Relaxed structures: W2TiMoSe8

In W2TiMoSe8, one Se atom in 16 (next to 1 Mo and 2 W) was replaced by Br or Bi. All runs used one cell of 24 atoms, in which the atoms and the lattice relaxed.

Br substituting for Se (next to 1 Mo and 2 W) in W2TiMoSe8 (Pmm2), 1 in 16, relaxed in r2SCAN+rVV10:
24
Lattice="-6.675 0 0 3.3375 -0.0001 5.8204 0 12.8085 -0.0002" pbc="T T T"
Mo -1.669 0.004 1.005
Se -5.006 4.724 0.979
Se -1.669 4.725 0.98
Se -5.006 8.079 0.98
Se -1.669 8.075 0.98
Mo -5.006 12.796 0.974
Ti -3.339 6.402 1.836
Ti 0.001 6.402 1.836
Se -3.345 1.649 1.945
Se 0.007 1.649 1.945
Se -3.326 11.145 1.951
Se -0.012 11.145 1.951
Se -3.337 4.801 3.886
Se -0.001 4.801 3.886
Se -3.338 8.003 3.886
Se 0 8.003 3.886
W -3.314 12.804 3.86
W -0.023 12.804 3.86
Br 1.669 1.717 4.845
Se -1.669 11.143 4.833
Se -1.669 1.647 4.853
W -1.669 6.402 4.917
W 1.669 6.402 4.915
Se 1.669 11.188 4.852

Br substituting for Se (next to 1 Mo and 2 W) in W2TiMoSe8 (Pmm2), 1 in 16, relaxed in rVV10:
24
Lattice="-6.7731 0 0 3.3865 -0.0001 5.9036 0 12.8874 -0.0002" pbc="T T T"
Mo -1.693 0.005 1.017
Se -5.08 4.737 0.997
Se -1.693 4.739 0.998
Se -5.08 8.145 0.998
Se -1.693 8.139 0.998
Mo -5.08 12.874 0.989
Ti -3.389 6.441 1.867
Ti 0.002 6.441 1.867
Se -3.394 1.682 1.972
Se 0.007 1.682 1.972
Se -3.374 11.19 1.977
Se -0.013 11.19 1.977
Se -3.386 4.81 3.938
Se -0.001 4.81 3.938
Se -3.387 8.073 3.938
Se 0 8.073 3.938
W -3.365 12.882 3.914
W -0.022 12.882 3.914
Se -1.693 1.678 4.923
Br 1.693 1.755 4.916
Se -1.693 11.189 4.902
Se 1.693 11.234 4.921
W -1.693 6.442 4.985
W 1.693 6.441 4.983

Bi substituting for Se (next to 1 Mo and 2 W) in W2TiMoSe8 (Pmm2), 1 in 16, relaxed in r2SCAN+rVV10:
24
Lattice="-6.6524 0 0 3.3262 0.0133 5.839 0 13.1632 0.0304" pbc="T T T"
Se -4.989 4.916 1.006
Se -1.663 4.932 1.012
Se -4.989 8.299 1
Se -1.663 8.294 0.997
Mo -4.989 13.102 1.025
Mo -1.663 13.098 1
Se -3.336 1.594 1.937
Se 0.01 1.594 1.937
Ti -3.332 6.617 1.862
Ti 0.006 6.617 1.862
Se -3.325 11.445 1.976
Se -0.001 11.445 1.976
Se -3.323 5.019 3.923
Se -0.003 5.019 3.923
Se -3.326 8.224 3.922
Se 0 8.224 3.922
W -3.373 13.088 3.885
W 0.047 13.088 3.885
Se -1.663 1.554 4.854
Bi 1.663 2.092 4.882
Se -1.663 11.481 4.882
Se 1.663 11.465 4.9
W -1.663 6.625 4.965
W 1.663 6.615 4.959

Bi substituting for Se (next to 1 Mo and 2 W) in W2TiMoSe8 (Pmm2), 1 in 16, relaxed in rVV10:
24
Lattice="-6.7552 0 0 3.3776 0.0128 5.9187 0 13.2188 0.0294" pbc="T T T"
Se -5.066 4.92 1.019
Se -1.689 4.938 1.026
Se -5.066 8.357 1.013
Se -1.689 8.352 1.011
Mo -1.689 13.145 1.012
Mo -5.066 13.153 1.033
Ti -3.383 6.648 1.888
Ti 0.006 6.648 1.888
Se -3.388 1.616 1.967
Se 0.01 1.616 1.967
Se -3.376 11.465 2.005
Se -0.002 11.465 2.005
W -3.416 13.137 3.948
W 0.038 13.137 3.948
Se -3.374 5.022 3.967
Se -0.003 5.022 3.967
Se -3.378 8.286 3.968
Se 0 8.286 3.968
Se -1.689 1.588 4.924
Bi 1.689 2.137 4.947
W 1.689 6.649 5.02
W -1.689 6.655 5.026
Se -1.689 11.493 4.952
Se 1.689 11.485 4.969
